Relaxed structures: Fe2Co3Pt

Biaxial strain was applied to Fe2Co3Pt in the (001) plane. Positive strain is tensile. The atoms and the rest of the lattice relaxed, so that the only stress is the imposed one.

Fe2Co3Pt (Cmmm), spin-polarized, unstable to distortion according to a learned potential, relaxed in PBE:
{"group": "Cmmm", "cell": {"a": 4.169, "b": 12.383, "c": 2.846}, "sites": [["Co", "2c", 0, 0.5, 0.5], ["Co", "4j", 0, 0.1776, 0.5], ["Fe", "4i", 0, 0.3361, 0], ["Pt", "2a", 0, 0, 0]]}

Fe2Co3Pt (Cmmm), -1% biaxial strain in the (001) plane, spin-polarized, relaxed in PBE:
{"group": "Cmmm", "cell": {"a": 4.128, "b": 12.259, "c": 2.887}, "sites": [["Co", "2c", 0, 0.5, 0.5], ["Co", "4j", 0, 0.1774, 0.5], ["Fe", "4i", 0, 0.3361, 0], ["Pt", "2a", 0, 0, 0]]}

Fe2Co3Pt (Cmmm), -2% biaxial strain in the (001) plane, spin-polarized, relaxed in PBE:
{"group": "Cmmm", "cell": {"a": 4.086, "b": 12.135, "c": 2.955}, "sites": [["Co", "2c", 0, 0.5, 0.5], ["Co", "4j", 0, 0.1767, 0.5], ["Fe", "4i", 0, 0.336, 0], ["Pt", "2a", 0, 0, 0]]}

Fe2Co3Pt (Cmmm), -3% biaxial strain in the (001) plane, spin-polarized, relaxed in PBE:
{"group": "Cmmm", "cell": {"a": 4.044, "b": 12.011, "c": 3.03}, "sites": [["Co", "2c", 0, 0.5, 0.5], ["Co", "4j", 0, 0.1757, 0.5], ["Fe", "4i", 0, 0.3359, 0], ["Pt", "2a", 0, 0, 0]]}

Fe2Co3Pt (Cmmm), -3% biaxial strain in the (001) plane, other dimensions held, spin-polarized, relaxed in PBE:
{"group": "Cmmm", "cell": {"a": 4.044, "b": 12.011, "c": 2.846}, "sites": [["Co", "2c", 0, 0.5, 0.5], ["Co", "4j", 0, 0.1778, 0.5], ["Fe", "4i", 0, 0.3366, 0], ["Pt", "2a", 0, 0, 0]]}
